Ga7AlN6Sb2 (Pm)

Ga7AlN6Sb2 was derived from Ga7AlP6Sb2 (Pm; itself made from GaP by substitution) by replacing P by N.

Method
VASP relaxed the cell in PBEsol, with PBE PAW potentials (N, Al, Ga_d, Sb), a 520 eV cutoff, Gaussian smearing of 0.1 eV. A copy was also relaxed with the machine-learned potential MACE-MPA-0.

Computing times, on virtual CPUs of a shared server
Method | k-points | One run
PBEsol (VASP) | 4×8×4 | 2.7 min on 8 CPUs
MACE-MPA-0 | n/a | under 1 s on 1 CPU
One run is the wall time to compute the 16-atom cell from scratch, at fixed geometry with those k-points, plus any analysis of its bands, orbitals and charges, which differs between methods.

An atom moved by 1.0 Å as the cell relaxed, so its bonds may not be those that it was built with. The density of states is a broadened average over interpolated bands, and can be 20% or more from the value at the Fermi level itself.

Structure
The crystal is monoclinic, Pm (No. 6), with a = 8.441 Å, b = 3.344 Å, c = 8.804 Å, β = 102.5°. Its sites are Al 1a (0.776, 0, 0.196); N 1b (0.962, 1/2, 0.651), 1a (0.228, 0, 0.884), 1a (0.585, 0, 0.045), 1b (0.382, 1/2, 0.235), 1a (0.731, 0, 0.389), 1a (0.164, 0, 0.469); Ga 1b (0.642, 1/2, 0.951), 1b (0.098, 1/2, 0.846), 1a (0.375, 0, 0.100), 1b (0.205, 1/2, 0.363), 1b (0.599, 1/2, 0.385), 1a (0.943, 0, 0.546), 1a (0.304, 0, 0.682); Sb 1b (0.538, 1/2, 0.662), 1b (0.971, 1/2, 0.099).

Properties
Property | PBEsol | MACE-MPA-0
Formation energy (eV/atom) | −0.204 | −0.191
Volume per atom (Å³) | 15.17 | 15.63
Bulk modulus (GPa) | n/a | 69
Density of states within 0.4 eV of E_F (states/eV per atom) | 0.17 | n/a

It has no band gap in PBEsol.

Stability
At 0 K, MACE-MPA-0 finds no imaginary vibration in a supercell of 64 atoms.